Relaxed structures: In2O3

In In2O3, every In atom was replaced by Al, V or Ga. Each began in the structure of In2O3, and the atoms and the lattice relaxed within its symmetry.

V2O3 (Ia-3), spin-polarized, relaxed in PBE (VASP):
{"group": "Ia-3", "cell": {"a": 9.409}, "sites": [["O", "48e", 0.108, 0.1553, 0.6187], ["V", "8b", 0.25, 0.25, 0.25], ["V", "24d", 0, 0.25, 0.4667]]}

Ga2O3 (Ia-3), relaxed in PBE (VASP):
{"group": "Ia-3", "cell": {"a": 9.415}, "sites": [["Ga", "8b", 0.25, 0.25, 0.25], ["Ga", "24d", 0, 0.25, 0.4642], ["O", "48e", 0.1112, 0.1581, 0.6147]]}
